Mg6Cd2Zn4Te3S9 (Pm)

This crystal was modelled from Mg3CdZn2S6 (R3m; itself made from ZnS by substitution) by replacing 25% of the S by Te in an ordered pattern.

Structure relaxed by PBEsol in the program VASP. Also run on that structure: the hybrid HSE06 (VASP). Relaxed separately: the machine-learned potential MACE-MPA-0.

Computing times, on virtual CPUs of a shared Intel Xeon server
Method | k-points | One run
PBEsol (VASP) | 5×3×1 | 6.3 min on 1 CPU
r2SCAN (VASP) | 5×3×1 | 8.4 min on 2 CPUs
TM (VASP) | 5×3×1 | 59 min on 2 CPUs
HSE06 (VASP) | 3×2×1 | 2.8 min on 16 CPUs
MACE-MPA-0 | n/a | under 1 s on 1 CPU
One run is the wall time to compute the 24-atom cell from scratch, at fixed geometry with those k-points, plus any analysis of its bands, orbitals and charges, which differs between methods.

Spin-orbit coupling is left out of the properties listed below, though the crystal holds Te. The formation energy's elemental references include the S8 molecule.

The crystal is monoclinic (Pm). Its primitive cell in POSCAR format:
Mg6Cd2Zn4Te3S9
1.0
-2.0379 -3.5298 0
-6.0832 3.5121 -0.0188
1.9816 -1.1441 -20.1114
Mg S Te Zn Cd
6 9 3 4 2
Direct
0.5 0.0842 0.6667
0 0.5329 0.6742
0.5 0.8832 0.1572
0 0.3831 0.1713
0 0.7594 0.3452
0.5 0.306 0.3432
0.5 0.0996 0.7891
0 0.6033 0.795
0 0.039 0.1229
0.5 0.5353 0.1316
0 0.4292 0.2959
0 0.2075 0.6197
0.5 0.812 0.9461
0 0.825 0.4659
0.5 0.3226 0.4656
0.5 0.9363 0.2918
0.5 0.7106 0.6223
0 0.3147 0.947
0 0.1716 0.5014
0.5 0.665 0.4951
0 0.2753 0.8194
0.5 0.7769 0.8288
0 0.9755 0.9977
0.5 0.5184 0.0074

Property | PBEsol | HSE06 | MACE-MPA-0
Band gap (eV) | 0.40 | 1.44 | n/a
Formation energy (eV/atom) | −0.874 | n/a | −0.901
Volume per atom (Å³) | 24.00 | n/a | 25.24
Harmonic-mean electron mass (m_e) | 0.163 | n/a | n/a

In PBEsol the gap is direct in this ordered cell; the valence edge is mainly Te p; the conduction edge is mainly Zn s and S s.

Its PBEsol energy of mixing from Mg3CdZn2S6 and Mg3CdZn2Te6 in the R3m structure is +69 meV/atom.